Relaxed structures: Fe3Pt2Ni3

In Fe3Pt2Ni3, one Fe atom in 12 (next to 6 Fe, 2 Ni and 4 Pt) was replaced by Cu, Ga or Ru. All runs used one cell of 32 atoms, in which the atoms and the lattice relaxed.

Fe3Pt2Ni3 (P4mm), spin-polarized, relaxed in PBEsol:
{"group": "P4mm", "cell": {"a": 3.621, "c": 7.355}, "sites": [["Fe", "1b", 0.5, 0.5, 0.0126], ["Fe", "2c", 0, 0.5, 0.7445], ["Ni", "1b", 0.5, 0.5, 0.5006], ["Ni", "2c", 0, 0.5, 0.2489], ["Pt", "1a", 0, 0, 0.0035], ["Pt", "1a", 0, 0, 0.4965]]}

Cu substituting for Fe (next to 6 Fe, 2 Ni and 4 Pt) in Fe3Pt2Ni3 (P4mm), 1 in 12, spin-polarized, relaxed in PBEsol:
32
Lattice="0 7.2395 0 -7.2638 0 0 3.6319 3.6198 7.3377" pbc="T T T"
Cu 0 1.81 1.84
Fe -3.632 1.81 1.875
Fe -5.442 3.636 1.875
Fe -1.822 3.636 1.875
Fe -3.632 5.43 1.871
Fe 0 5.43 1.881
Fe -5.442 7.223 1.875
Fe -1.822 7.223 1.875
Pt -3.632 3.62 3.696
Pt 0 3.618 3.695
Ni -5.443 5.43 3.658
Ni -1.821 5.43 3.658
Pt -3.632 7.239 3.696
Pt 0 7.241 3.695
Ni -1.819 9.049 3.674
Ni 1.818 9.049 3.674
Ni -1.819 3.626 5.513
Ni 1.819 3.626 5.513
Ni -3.632 5.43 5.518
Ni 0 5.43 5.492
Ni -1.819 7.233 5.513
Ni 1.819 7.233 5.513
Ni -3.632 9.049 5.525
Ni 0 9.049 5.502
Fe -1.81 9.049 7.239
Fe 1.81 9.049 7.239
Pt -3.632 3.615 7.324
Pt 0 3.62 7.306
Fe -1.813 5.43 7.258
Fe 1.813 5.43 7.258
Pt -3.632 7.244 7.324
Pt 0 7.24 7.306

Cu substituting for Fe (next to 6 Fe, 2 Ni and 4 Pt) in Fe3Pt2Ni3 (P4mm), 1 in 12, spin-polarized, relaxed in r2SCAN:
32
Lattice="0 7.3016 0 -7.3325 0 0 3.6663 3.6508 7.4401" pbc="T T T"
Fe -3.666 1.825 1.91
Cu 0 1.825 1.874
Fe -5.501 3.664 1.915
Fe -1.832 3.664 1.915
Fe -3.666 5.476 1.902
Fe 0 5.476 1.916
Fe -5.501 7.288 1.915
Fe -1.832 7.288 1.915
Ni -1.841 5.476 3.739
Ni 1.841 5.476 3.739
Ni -1.829 9.127 3.744
Ni 1.829 9.127 3.744
Pt -3.666 3.648 3.768
Pt 0 3.647 3.764
Pt -3.666 7.304 3.768
Pt 0 7.305 3.764
Ni -1.837 3.658 5.581
Ni 1.837 3.658 5.581
Ni -3.666 5.476 5.585
Ni 0 5.476 5.556
Ni -1.837 7.295 5.581
Ni 1.837 7.295 5.581
Ni -3.666 9.127 5.59
Ni 0 9.127 5.566
Fe -1.835 5.476 7.324
Fe 1.835 5.476 7.324
Fe -1.826 9.127 7.302
Fe 1.826 9.127 7.302
Pt -3.666 3.646 7.42
Pt 0 3.652 7.399
Pt -3.666 7.307 7.42
Pt 0 7.301 7.399

Ga substituting for Fe (next to 6 Fe, 2 Ni and 4 Pt) in Fe3Pt2Ni3 (P4mm), 1 in 12, spin-polarized, relaxed in PBEsol:
32
Lattice="0 7.2353 0 -7.294 0 0 3.647 3.6176 7.3484" pbc="T T T"
Fe -3.647 1.809 1.874
Ga 0 1.809 1.88
Fe -5.438 3.664 1.873
Fe -1.856 3.664 1.873
Fe -3.647 5.426 1.877
Fe 0 5.426 1.878
Fe -5.438 7.189 1.873
Fe -1.856 7.189 1.873
Pt -3.647 3.616 3.707
Pt 0 3.627 3.702
Ni -5.462 5.426 3.674
Ni -1.832 5.426 3.674
Pt -3.647 7.237 3.707
Pt 0 7.226 3.702
Ni -5.455 9.044 3.678
Ni -1.839 9.044 3.678
Ni -1.827 3.618 5.521
Ni 1.827 3.618 5.521
Ni -3.647 5.426 5.525
Ni 0 5.426 5.509
Ni -1.827 7.235 5.521
Ni 1.827 7.235 5.521
Ni -3.647 9.044 5.537
Ni 0 9.044 5.507
Fe -1.821 9.044 7.248
Fe 1.821 9.044 7.248
Pt -3.647 3.624 7.334
Pt 0 3.61 7.309
Fe -1.799 5.426 7.251
Fe 1.799 5.426 7.251
Pt -3.647 7.229 7.334
Pt 0 7.242 7.309

Ga substituting for Fe (next to 6 Fe, 2 Ni and 4 Pt) in Fe3Pt2Ni3 (P4mm), 1 in 12, spin-polarized, relaxed in r2SCAN:
32
Lattice="0 7.2909 0 -7.3788 0 0 3.6894 3.6454 7.4399" pbc="T T T"
Fe -3.689 1.823 1.909
Ga 0 1.823 1.922
Fe -5.506 3.696 1.909
Fe -1.873 3.696 1.909
Fe -3.689 5.468 1.903
Fe 0 5.468 1.907
Fe -5.506 7.24 1.909
Fe -1.873 7.24 1.909
Ni -1.854 9.114 3.739
Ni 1.854 9.114 3.739
Pt -3.689 3.644 3.777
Pt 0 3.651 3.764
Ni -1.853 5.468 3.75
Ni 1.853 5.468 3.75
Pt -3.689 7.292 3.777
Pt 0 7.285 3.764
Ni -1.848 3.647 5.58
Ni 1.848 3.647 5.58
Ni -3.689 5.468 5.585
Ni 0 5.468 5.558
Ni -1.848 7.289 5.58
Ni 1.848 7.289 5.58
Ni -3.689 9.114 5.6
Ni 0 9.114 5.565
Fe -1.822 5.468 7.308
Fe 1.822 5.468 7.308
Fe -1.844 9.114 7.292
Fe 1.844 9.114 7.292
Pt 0 3.638 7.392
Pt -3.689 3.657 7.425
Pt -3.689 7.28 7.425
Pt 0 7.299 7.392

Ru substituting for Fe (next to 6 Fe, 2 Ni and 4 Pt) in Fe3Pt2Ni3 (P4mm), 1 in 12, spin-polarized, relaxed in PBEsol:
32
Lattice="0 7.2814 0 -7.2347 0 0 3.6173 3.6407 7.3601" pbc="T T T"
Fe -3.617 1.82 1.883
Ru 0 1.82 1.851
Fe -5.426 3.65 1.883
Fe -1.809 3.65 1.883
Fe -3.617 5.461 1.876
Fe 0 5.461 1.882
Fe -5.426 7.272 1.883
Fe -1.809 7.272 1.883
Ni -5.425 1.82 3.678
Ni -1.809 1.82 3.678
Pt -3.617 3.649 3.702
Pt 0 3.665 3.723
Ni -5.421 5.461 3.681
Ni -1.814 5.461 3.681
Pt -3.617 7.273 3.702
Pt 0 7.257 3.723
Ni -1.808 3.649 5.53
Ni 1.808 3.649 5.53
Ni -3.617 5.461 5.534
Ni 0 5.461 5.546
Ni -1.808 7.274 5.53
Ni 1.808 7.274 5.53
Ni -3.617 9.102 5.506
Ni 0 9.102 5.527
Pt 0 3.638 7.338
Fe -1.82 5.461 7.282
Fe 1.82 5.461 7.282
Pt -3.617 7.321 7.317
Pt 0 7.284 7.338
Fe -1.796 9.102 7.253
Fe 1.796 9.102 7.253
Pt -3.617 10.883 7.317

Ru substituting for Fe (next to 6 Fe, 2 Ni and 4 Pt) in Fe3Pt2Ni3 (P4mm), 1 in 12, spin-polarized, relaxed in r2SCAN:
32
Lattice="0 7.3729 0 -7.2532 0 0 3.6266 3.6865 7.5004" pbc="T T T"
Fe -3.627 1.843 1.925
Ru 0 1.843 1.91
Fe -5.447 3.704 1.927
Fe -1.806 3.704 1.927
Fe -3.627 5.53 1.926
Fe 0 5.53 1.929
Fe -5.447 7.356 1.927
Fe -1.806 7.356 1.927
Pt -3.627 3.684 3.793
Pt 0 3.718 3.827
Ni -1.821 5.53 3.783
Ni 1.821 5.53 3.783
Pt 0 7.341 3.827
Pt -3.627 7.375 3.793
Ni -1.804 9.216 3.77
Ni 1.804 9.216 3.77
Ni -1.811 3.685 5.624
Ni 1.811 3.685 5.624
Ni -3.627 5.53 5.62
Ni -1.811 7.374 5.624
Ni 1.811 7.374 5.624
Ni -3.627 9.216 5.595
Ni 0 9.216 5.627
Ni 0 5.53 5.65
Fe -1.833 5.53 7.365
Fe 1.833 5.53 7.365
Pt -3.627 7.414 7.436
Fe -1.8 9.216 7.361
Fe 1.8 9.216 7.361
Pt -3.627 11.018 7.436
Pt 0 3.69 7.475
Pt 0 7.37 7.475
